V3MoRu2 (P4/mmm)

V3MoRu2 was derived from V3WRu2 (P4/mmm) by replacing W by Mo.

Structure relaxed by r2SCAN in a DFT program. Relaxed separately: PBEsol.

Computing times, on virtual CPUs of a shared Intel Xeon server
Method | k-points | One run
r2SCAN | 12×12×4 | 59 s on 1 CPU
PBEsol | 12×12×4 | 46 s on 1 CPU
r2SCAN+SOC | 12×12×4 | 94 s on 1 CPU
HSE06 | 10×10×3 | 48 s on 4 CPUs
One run is the wall time to compute the 6-atom cell from scratch, at fixed geometry with those k-points, plus any analysis of its bands, orbitals and charges, which differs between methods.

The plasma energy is the unscreened one, from the bands' slopes on the Fermi surface, which was sampled on a fine grid of its own, and not on the k-mesh. It is not the plasmon's energy, which is shifted by transitions between bands. Among metals that have been measured, Drude fits to optical data mostly come within 10% of such values for simple and noble metals. They are up to about 40% lower for transition metals and their compounds, and lower still for strongly correlated ones. The mean over directions is a root mean square. The resistivity is only the part that phonons cause in a perfect, ordered crystal, by the Boltzmann equation with harmonic phonons and no thermal expansion. In tests, half of 74 compounds measured 1.1 to 2 times r2SCAN's value, or 1.2 to 2.1 times PBEsol's, in part from their defects. A quarter measured more, carbides often several times as much, and a few about a third less than was computed. The mean over directions is the inverse of the mean conductivity, and is near a polycrystal's value.

data_V3MoRu2
_symmetry_space_group_name_H-M 'P4/mmm'
_symmetry_Int_Tables_number 123
_cell_length_a 3.009
_cell_length_b 3.009
_cell_length_c 9.049
_cell_angle_alpha 90
_cell_angle_beta 90
_cell_angle_gamma 90
loop_
_atom_site_label
_atom_site_fract_x
_atom_site_fract_y
_atom_site_fract_z
V1 0 0 0
V2 0 0 0.3357
Ru1 0.5 0.5 0.1635
Mo1 0.5 0.5 0.5

At 0 K, r2SCAN finds no imaginary vibration in a supercell of 192 atoms.

Formation energy (eV/atom): r2SCAN gives −0.293, PBEsol gives −0.239
Volume per atom (Å³): r2SCAN gives 13.65, PBEsol gives 13.41
Resistivity from phonons at 300 K (mean over directions), in μΩ cm: r2SCAN gives 50.8, PBEsol gives 48.7
Drude plasma energy (mean over directions), in eV: r2SCAN gives 4.04, PBEsol gives 4.04

It has no band gap in r2SCAN, and the states at the Fermi level are mainly V d and Ru d. It has none in HSE06 either.